Relaxed structures: Cd3AsBi

In Cd3AsBi, every Cd atom was replaced by Mg, Zn or Hg. Each began in the structure of Cd3AsBi, and the atoms and the lattice relaxed within its symmetry.

Hg3AsBi (Cmme), held on the lattice of Cd3AsBi, relaxed in PBE (VASP):
{"group": "Cmme", "cell": {"a": 8.262, "b": 10.352, "c": 6.979}, "sites": [["As", "4c", 0, 0, 0], ["Bi", "4f", 0.25, 0.25, 0.5], ["Hg", "4g", 0, 0.25, 0.1226], ["Hg", "8l", 0.25, 0, 0.2692]]}
